Relaxed structures: Pb5SnS5Se

Biaxial strain was applied to Pb5SnS5Se in the (0001) plane. Positive strain is tensile. The atoms and the rest of the lattice relaxed, so that the only stress is the imposed one.

Pb5SnS5Se (P3m1), relaxed in r2SCAN (our DFT code):
{"group": "P3m1", "cell": {"a": 4.229, "c": 20.739}, "sites": [["Pb", "1a", 0, 0, 0.3342], ["Pb", "1a", 0, 0, 0.8326], ["Pb", "1b", "1/3", "2/3", 0.5004], ["Pb", "1c", "2/3", "1/3", 0.1681], ["Pb", "1c", "2/3", "1/3", 0.6665], ["S", "1a", 0, 0, 0.5849], ["S", "1b", "1/3", "2/3", 0.2524], ["S", "1b", "1/3", "2/3", 0.7511], ["S", "1c", "2/3", "1/3", 0.4186], ["S", "1c", "2/3", "1/3", 0.9176], ["Se", "1a", 0, 0, 0.0795], ["Sn", "1b", "1/3", "2/3", 0.994]]}

Pb5SnS5Se (P3m1), relaxed in AM05 (VASP):
{"group": "P3m1", "cell": {"a": 4.183, "c": 20.519}, "sites": [["Pb", "1a", 0, 0, 0.3343], ["Pb", "1a", 0, 0, 0.8327], ["Pb", "1b", "1/3", "2/3", 0.5005], ["Pb", "1c", "2/3", "1/3", 0.1683], ["Pb", "1c", "2/3", "1/3", 0.6667], ["S", "1a", 0, 0, 0.5849], ["S", "1b", "1/3", "2/3", 0.2523], ["S", "1b", "1/3", "2/3", 0.7511], ["S", "1c", "2/3", "1/3", 0.4185], ["S", "1c", "2/3", "1/3", 0.9176], ["Se", "1a", 0, 0, 0.0793], ["Sn", "1b", "1/3", "2/3", 0.9938]]}

Pb5SnS5Se (P3m1), relaxed in LDA (SIESTA):
{"group": "P3m1", "cell": {"a": 4.164, "c": 20.428}, "sites": [["Pb", "1a", 0, 0, 0.3349], ["Pb", "1a", 0, 0, 0.8324], ["Pb", "1b", "1/3", "2/3", 0.5008], ["Pb", "1c", "2/3", "1/3", 0.1691], ["Pb", "1c", "2/3", "1/3", 0.6667], ["S", "1a", 0, 0, 0.5845], ["S", "1b", "1/3", "2/3", 0.2525], ["S", "1b", "1/3", "2/3", 0.7505], ["S", "1c", "2/3", "1/3", 0.4185], ["S", "1c", "2/3", "1/3", 0.9168], ["Se", "1a", 0, 0, 0.0796], ["Sn", "1b", "1/3", "2/3", 0.9936]]}

Pb5SnS5Se (P3m1), +1.2% biaxial strain in the (0001) plane, relaxed in r2SCAN (our DFT code):
{"group": "P3m1", "cell": {"a": 4.279, "c": 20.481}, "sites": [["Pb", "1a", 0, 0, 0.3344], ["Pb", "1a", 0, 0, 0.8328], ["Pb", "1b", "1/3", "2/3", 0.5006], ["Pb", "1c", "2/3", "1/3", 0.1684], ["Pb", "1c", "2/3", "1/3", 0.6667], ["S", "1a", 0, 0, 0.5847], ["S", "1b", "1/3", "2/3", 0.2522], ["S", "1b", "1/3", "2/3", 0.7509], ["S", "1c", "2/3", "1/3", 0.4184], ["S", "1c", "2/3", "1/3", 0.9173], ["Se", "1a", 0, 0, 0.0795], ["Sn", "1b", "1/3", "2/3", 0.9941]]}

Pb5SnS5Se (P3m1), +1.2% biaxial strain in the (0001) plane, relaxed in PBEsol (our DFT code):
{"group": "P3m1", "cell": {"a": 4.226, "c": 20.218}, "sites": [["Pb", "1a", 0, 0, 0.3344], ["Pb", "1a", 0, 0, 0.8326], ["Pb", "1b", "1/3", "2/3", 0.5005], ["Pb", "1c", "2/3", "1/3", 0.1683], ["Pb", "1c", "2/3", "1/3", 0.6666], ["S", "1a", 0, 0, 0.5849], ["S", "1b", "1/3", "2/3", 0.2525], ["S", "1b", "1/3", "2/3", 0.7511], ["S", "1c", "2/3", "1/3", 0.4187], ["S", "1c", "2/3", "1/3", 0.9175], ["Se", "1a", 0, 0, 0.0794], ["Sn", "1b", "1/3", "2/3", 0.9935]]}

Pb5SnS5Se (P3m1), +1.2% biaxial strain in the (0001) plane, relaxed in AM05 (VASP):
{"group": "P3m1", "cell": {"a": 4.233, "c": 20.26}, "sites": [["Pb", "1a", 0, 0, 0.3344], ["Pb", "1a", 0, 0, 0.8327], ["Pb", "1b", "1/3", "2/3", 0.5006], ["Pb", "1c", "2/3", "1/3", 0.1684], ["Pb", "1c", "2/3", "1/3", 0.6667], ["S", "1a", 0, 0, 0.5848], ["S", "1b", "1/3", "2/3", 0.2523], ["S", "1b", "1/3", "2/3", 0.751], ["S", "1c", "2/3", "1/3", 0.4185], ["S", "1c", "2/3", "1/3", 0.9175], ["Se", "1a", 0, 0, 0.0793], ["Sn", "1b", "1/3", "2/3", 0.9937]]}

Pb5SnS5Se (P3m1), +1.2% biaxial strain in the (0001) plane, relaxed in LDA (SIESTA):
{"group": "P3m1", "cell": {"a": 4.215, "c": 20.156}, "sites": [["Pb", "1a", 0, 0, 0.335], ["Pb", "1a", 0, 0, 0.8324], ["Pb", "1b", "1/3", "2/3", 0.5009], ["Pb", "1c", "2/3", "1/3", 0.1692], ["Pb", "1c", "2/3", "1/3", 0.6667], ["S", "1a", 0, 0, 0.5845], ["S", "1b", "1/3", "2/3", 0.2526], ["S", "1b", "1/3", "2/3", 0.7505], ["S", "1c", "2/3", "1/3", 0.4185], ["S", "1c", "2/3", "1/3", 0.9167], ["Se", "1a", 0, 0, 0.0796], ["Sn", "1b", "1/3", "2/3", 0.9935]]}

Pb5SnS5Se (P3m1), +2.4% biaxial strain in the (0001) plane, relaxed in r2SCAN (our DFT code):
{"group": "P3m1", "cell": {"a": 4.33, "c": 20.221}, "sites": [["Pb", "1a", 0, 0, 0.3348], ["Pb", "1a", 0, 0, 0.833], ["Pb", "1b", "1/3", "2/3", 0.5009], ["Pb", "1c", "2/3", "1/3", 0.1688], ["Pb", "1c", "2/3", "1/3", 0.667], ["S", "1a", 0, 0, 0.5844], ["S", "1b", "1/3", "2/3", 0.252], ["S", "1b", "1/3", "2/3", 0.7505], ["S", "1c", "2/3", "1/3", 0.4181], ["S", "1c", "2/3", "1/3", 0.9169], ["Se", "1a", 0, 0, 0.0793], ["Sn", "1b", "1/3", "2/3", 0.9943]]}

Pb5SnS5Se (P3m1), +2.4% biaxial strain in the (0001) plane, relaxed in PBEsol (our DFT code):
{"group": "P3m1", "cell": {"a": 4.276, "c": 19.949}, "sites": [["Pb", "1a", 0, 0, 0.3345], ["Pb", "1a", 0, 0, 0.8326], ["Pb", "1b", "1/3", "2/3", 0.5006], ["Pb", "1c", "2/3", "1/3", 0.1685], ["Pb", "1c", "2/3", "1/3", 0.6667], ["S", "1a", 0, 0, 0.5849], ["S", "1b", "1/3", "2/3", 0.2525], ["S", "1b", "1/3", "2/3", 0.751], ["S", "1c", "2/3", "1/3", 0.4186], ["S", "1c", "2/3", "1/3", 0.9173], ["Se", "1a", 0, 0, 0.0793], ["Sn", "1b", "1/3", "2/3", 0.9935]]}

Pb5SnS5Se (P3m1), +2.4% biaxial strain in the (0001) plane, relaxed in AM05 (VASP):
{"group": "P3m1", "cell": {"a": 4.283, "c": 19.996}, "sites": [["Pb", "1a", 0, 0, 0.3346], ["Pb", "1a", 0, 0, 0.8328], ["Pb", "1b", "1/3", "2/3", 0.5007], ["Pb", "1c", "2/3", "1/3", 0.1686], ["Pb", "1c", "2/3", "1/3", 0.6668], ["S", "1a", 0, 0, 0.5847], ["S", "1b", "1/3", "2/3", 0.2523], ["S", "1b", "1/3", "2/3", 0.7509], ["S", "1c", "2/3", "1/3", 0.4184], ["S", "1c", "2/3", "1/3", 0.9172], ["Se", "1a", 0, 0, 0.0792], ["Sn", "1b", "1/3", "2/3", 0.9937]]}

Pb5SnS5Se (P3m1), +2.4% biaxial strain in the (0001) plane, relaxed in LDA (SIESTA):
{"group": "P3m1", "cell": {"a": 4.265, "c": 19.883}, "sites": [["Pb", "1a", 0, 0, 0.3351], ["Pb", "1a", 0, 0, 0.8324], ["Pb", "1b", "1/3", "2/3", 0.5009], ["Pb", "1c", "2/3", "1/3", 0.1693], ["Pb", "1c", "2/3", "1/3", 0.6667], ["S", "1a", 0, 0, 0.5845], ["S", "1b", "1/3", "2/3", 0.2526], ["S", "1b", "1/3", "2/3", 0.7504], ["S", "1c", "2/3", "1/3", 0.4185], ["S", "1c", "2/3", "1/3", 0.9166], ["Se", "1a", 0, 0, 0.0795], ["Sn", "1b", "1/3", "2/3", 0.9934]]}

Pb5SnS5Se (P3m1), +3.6% biaxial strain in the (0001) plane, relaxed in r2SCAN (our DFT code):
{"group": "P3m1", "cell": {"a": 4.38, "c": 19.952}, "sites": [["Pb", "1a", 0, 0, 0.3353], ["Pb", "1a", 0, 0, 0.8335], ["Pb", "1b", "1/3", "2/3", 0.5013], ["Pb", "1c", "2/3", "1/3", 0.1693], ["Pb", "1c", "2/3", "1/3", 0.6674], ["S", "1a", 0, 0, 0.5839], ["S", "1b", "1/3", "2/3", 0.2516], ["S", "1b", "1/3", "2/3", 0.75], ["S", "1c", "2/3", "1/3", 0.4177], ["S", "1c", "2/3", "1/3", 0.9163], ["Se", "1a", 0, 0, 0.0789], ["Sn", "1b", "1/3", "2/3", 0.9946]]}

Pb5SnS5Se (P3m1), +3.6% biaxial strain in the (0001) plane, relaxed in PBEsol (our DFT code):
{"group": "P3m1", "cell": {"a": 4.326, "c": 19.637}, "sites": [["Pb", "1a", 0, 0, 0.3351], ["Pb", "1a", 0, 0, 0.8333], ["Pb", "1b", "1/3", "2/3", 0.5012], ["Pb", "1c", "2/3", "1/3", 0.1692], ["Pb", "1c", "2/3", "1/3", 0.6673], ["S", "1a", 0, 0, 0.5842], ["S", "1b", "1/3", "2/3", 0.2518], ["S", "1b", "1/3", "2/3", 0.7504], ["S", "1c", "2/3", "1/3", 0.418], ["S", "1c", "2/3", "1/3", 0.9166], ["Se", "1a", 0, 0, 0.0788], ["Sn", "1b", "1/3", "2/3", 0.994]]}

Pb5SnS5Se (P3m1), +3.6% biaxial strain in the (0001) plane, relaxed in AM05 (VASP):
{"group": "P3m1", "cell": {"a": 4.333, "c": 19.707}, "sites": [["Pb", "1a", 0, 0, 0.335], ["Pb", "1a", 0, 0, 0.8332], ["Pb", "1b", "1/3", "2/3", 0.5011], ["Pb", "1c", "2/3", "1/3", 0.1691], ["Pb", "1c", "2/3", "1/3", 0.6672], ["S", "1a", 0, 0, 0.5843], ["S", "1b", "1/3", "2/3", 0.2519], ["S", "1b", "1/3", "2/3", 0.7505], ["S", "1c", "2/3", "1/3", 0.418], ["S", "1c", "2/3", "1/3", 0.9167], ["Se", "1a", 0, 0, 0.0789], ["Sn", "1b", "1/3", "2/3", 0.994]]}

Pb5SnS5Se (P3m1), +3.6% biaxial strain in the (0001) plane, relaxed in LDA (SIESTA):
{"group": "P3m1", "cell": {"a": 4.315, "c": 19.575}, "sites": [["Pb", "1a", 0, 0, 0.3355], ["Pb", "1a", 0, 0, 0.8327], ["Pb", "1b", "1/3", "2/3", 0.5013], ["Pb", "1c", "2/3", "1/3", 0.1699], ["Pb", "1c", "2/3", "1/3", 0.667], ["S", "1a", 0, 0, 0.5841], ["S", "1b", "1/3", "2/3", 0.2524], ["S", "1b", "1/3", "2/3", 0.75], ["S", "1c", "2/3", "1/3", 0.4182], ["S", "1c", "2/3", "1/3", 0.916], ["Se", "1a", 0, 0, 0.0793], ["Sn", "1b", "1/3", "2/3", 0.9936]]}

Pb5SnS5Se (P3m1), +3.6% biaxial strain in the (0001) plane, other dimensions held, relaxed in r2SCAN (our DFT code):
{"group": "P3m1", "cell": {"a": 4.38, "c": 20.747}, "sites": [["Pb", "1a", 0, 0, 0.3298], ["Pb", "1a", 0, 0, 0.8281], ["Pb", "1b", "1/3", "2/3", 0.4959], ["Pb", "1c", "2/3", "1/3", 0.1637], ["Pb", "1c", "2/3", "1/3", 0.662], ["S", "1a", 0, 0, 0.5893], ["S", "1b", "1/3", "2/3", 0.257], ["S", "1b", "1/3", "2/3", 0.7554], ["S", "1c", "2/3", "1/3", 0.4231], ["S", "1c", "2/3", "1/3", 0.9219], ["Se", "1a", 0, 0, 0.0838], ["Sn", "1b", "1/3", "2/3", 0.9901]]}

Pb5SnS5Se (P3m1), +3.6% biaxial strain in the (0001) plane, other dimensions held, relaxed in PBEsol (our DFT code):
{"group": "P3m1", "cell": {"a": 4.326, "c": 20.485}, "sites": [["Pb", "1a", 0, 0, 0.333], ["Pb", "1a", 0, 0, 0.8309], ["Pb", "1b", "1/3", "2/3", 0.499], ["Pb", "1c", "2/3", "1/3", 0.1671], ["Pb", "1c", "2/3", "1/3", 0.665], ["S", "1a", 0, 0, 0.5862], ["S", "1b", "1/3", "2/3", 0.254], ["S", "1b", "1/3", "2/3", 0.7523], ["S", "1c", "2/3", "1/3", 0.4201], ["S", "1c", "2/3", "1/3", 0.9186], ["Se", "1a", 0, 0, 0.0812], ["Sn", "1b", "1/3", "2/3", 0.9926]]}

Pb5SnS5Se (P3m1), +3.6% biaxial strain in the (0001) plane, other dimensions held, relaxed in AM05 (VASP):
{"group": "P3m1", "cell": {"a": 4.333, "c": 20.519}, "sites": [["Pb", "1a", 0, 0, 0.3319], ["Pb", "1a", 0, 0, 0.8301], ["Pb", "1b", "1/3", "2/3", 0.498], ["Pb", "1c", "2/3", "1/3", 0.1659], ["Pb", "1c", "2/3", "1/3", 0.6641], ["S", "1a", 0, 0, 0.5873], ["S", "1b", "1/3", "2/3", 0.2549], ["S", "1b", "1/3", "2/3", 0.7534], ["S", "1c", "2/3", "1/3", 0.4211], ["S", "1c", "2/3", "1/3", 0.9199], ["Se", "1a", 0, 0, 0.0818], ["Sn", "1b", "1/3", "2/3", 0.9916]]}

Pb5SnS5Se (P3m1), +3.6% biaxial strain in the (0001) plane, other dimensions held, relaxed in LDA (SIESTA):
{"group": "P3m1", "cell": {"a": 4.315, "c": 20.422}, "sites": [["Pb", "1a", 0, 0, 0.3349], ["Pb", "1a", 0, 0, 0.8322], ["Pb", "1b", "1/3", "2/3", 0.5007], ["Pb", "1c", "2/3", "1/3", 0.1692], ["Pb", "1c", "2/3", "1/3", 0.6665], ["S", "1a", 0, 0, 0.5846], ["S", "1b", "1/3", "2/3", 0.2527], ["S", "1b", "1/3", "2/3", 0.7505], ["S", "1c", "2/3", "1/3", 0.4186], ["S", "1c", "2/3", "1/3", 0.9167], ["Se", "1a", 0, 0, 0.0799], ["Sn", "1b", "1/3", "2/3", 0.9935]]}
